Relaxed structures: TaW

One point defect at a time was put into TaW: Ta vacancy; W vacancy; N interstitial. The perfect cell has 32 atoms. Its lattice was held, and the atoms relaxed.

A neutral W vacancy in TaW (Cmmm), 32-atom cell, relaxed in PBE:
{"group": "Immm", "cell": {"a": 9.082, "b": 9.255, "c": 12.959}, "sites": [["Ta", "8k", 0.25, 0.25, 0.25], ["Ta", "8m", 0.2408, 0, 0.1214], ["Ta", "8m", 0.248, 0.5, 0.1263], ["Ta", "8n", 0.2496, 0.2475, 0.5], ["W", "2b", 0, 0.5, 0.5], ["W", "2c", 0, 0, 0.5], ["W", "2d", 0, 0.5, 0], ["W", "4i", 0, 0, 0.251], ["W", "4j", 0, 0.5, 0.2517], ["W", "8l", 0, 0.2479, 0.1245], ["W", "8l", 0, 0.2519, 0.375]]}

A neutral N interstitial in TaW (Cmmm), 32-atom cell, relaxed in PBE:
{"group": "Immm", "cell": {"a": 9.082, "b": 9.255, "c": 12.959}, "sites": [["N", "2a", 0, 0, 0], ["Ta", "4e", 0.2442, 0, 0], ["Ta", "4f", 0.2476, 0.5, 0], ["Ta", "8m", 0.2447, 0.5, 0.2461], ["Ta", "16o", 0.2496, 0.2487, 0.1254], ["W", "4g", 0, 0.2467, 0], ["W", "4h", 0, 0.2527, 0.5], ["W", "4i", 0, 0, 0.1502], ["W", "4i", 0, 0, 0.3793], ["W", "4j", 0, 0.5, 0.1234], ["W", "4j", 0, 0.5, 0.3752], ["W", "8l", 0, 0.253, 0.253]]}
